Relaxed structures: UPt4Au

In UPt4Au, every Au atom was replaced by Cu, Ag or Cd. Each began in the structure of UPt4Au, and the atoms and the lattice relaxed within its symmetry.

UPt4Au (F-43m), spin-polarized, relaxed in r2SCAN (VASP):
{"group": "F-43m", "cell": {"a": 7.532}, "sites": [["Au", "4d", 0.25, 0.25, 0.75], ["Pt", "16e", 0.1245, 0.1245, 0.3755], ["U", "4a", 0, 0, 0]]}

UPt4Au (F-43m), spin-polarized, relaxed in MS1 (VASP):
{"group": "F-43m", "cell": {"a": 7.424}, "sites": [["Au", "4c", 0.25, 0.25, 0.25], ["Pt", "16e", 0.1245, 0.1245, 0.6245], ["U", "4a", 0, 0, 0]]}

UPt4Cu (F-43m), unstable to distortion according to a learned potential, relaxed in rVV10 (our DFT code):
{"group": "F-43m", "cell": {"a": 7.551}, "sites": [["Cu", "4c", 0.25, 0.25, 0.25], ["Pt", "16e", 0.1243, 0.1243, 0.6243], ["U", "4a", 0, 0, 0]]}

UPt4Cu (F-43m), unstable to distortion according to a learned potential, relaxed in r2SCAN (VASP):
{"group": "F-43m", "cell": {"a": 7.429}, "sites": [["Cu", "4c", 0.25, 0.25, 0.25], ["Pt", "16e", 0.1243, 0.1243, 0.6243], ["U", "4a", 0, 0, 0]]}

UPt4Cu (F-43m), unstable to distortion according to a learned potential, relaxed in MS1 (VASP):
{"group": "F-43m", "cell": {"a": 7.342}, "sites": [["Cu", "4d", 0.25, 0.25, 0.75], ["Pt", "16e", 0.1244, 0.1244, 0.3756], ["U", "4a", 0, 0, 0]]}

UPt4Ag (F-43m), relaxed in rVV10 (our DFT code):
{"group": "F-43m", "cell": {"a": 7.613}, "sites": [["Ag", "4c", 0.25, 0.25, 0.25], ["Pt", "16e", 0.1245, 0.1245, 0.6245], ["U", "4a", 0, 0, 0]]}

UPt4Ag (F-43m), relaxed in r2SCAN (VASP):
{"group": "F-43m", "cell": {"a": 7.493}, "sites": [["Ag", "4d", 0.25, 0.25, 0.75], ["Pt", "16e", 0.1244, 0.1244, 0.3756], ["U", "4a", 0, 0, 0]]}

UPt4Ag (F-43m), relaxed in MS1 (VASP):
{"group": "F-43m", "cell": {"a": 7.406}, "sites": [["Ag", "4d", 0.25, 0.25, 0.75], ["Pt", "16e", 0.1245, 0.1245, 0.3755], ["U", "4a", 0, 0, 0]]}

UPt4Cd (F-43m), spin-polarized, not the ground state, relaxed in rVV10 (our DFT code):
{"group": "F-43m", "cell": {"a": 7.691}, "sites": [["Cd", "4d", 0.25, 0.25, 0.75], ["Pt", "16e", 0.1245, 0.1245, 0.3755], ["U", "4a", 0, 0, 0]]}

UPt4Cd (F-43m), spin-polarized, not the ground state, relaxed in r2SCAN (VASP) (doubtful):
{"group": "F-43m", "cell": {"a": 7.589}, "sites": [["Cd", "4c", 0.25, 0.25, 0.25], ["Pt", "16e", 0.1245, 0.1245, 0.6245], ["U", "4a", 0, 0, 0]]}

UPt4Cd (F-43m), spin-polarized, not the ground state, relaxed in MS1 (VASP):
{"group": "F-43m", "cell": {"a": 7.481}, "sites": [["Cd", "4c", 0.25, 0.25, 0.25], ["Pt", "16e", 0.1245, 0.1245, 0.6245], ["U", "4a", 0, 0, 0]]}
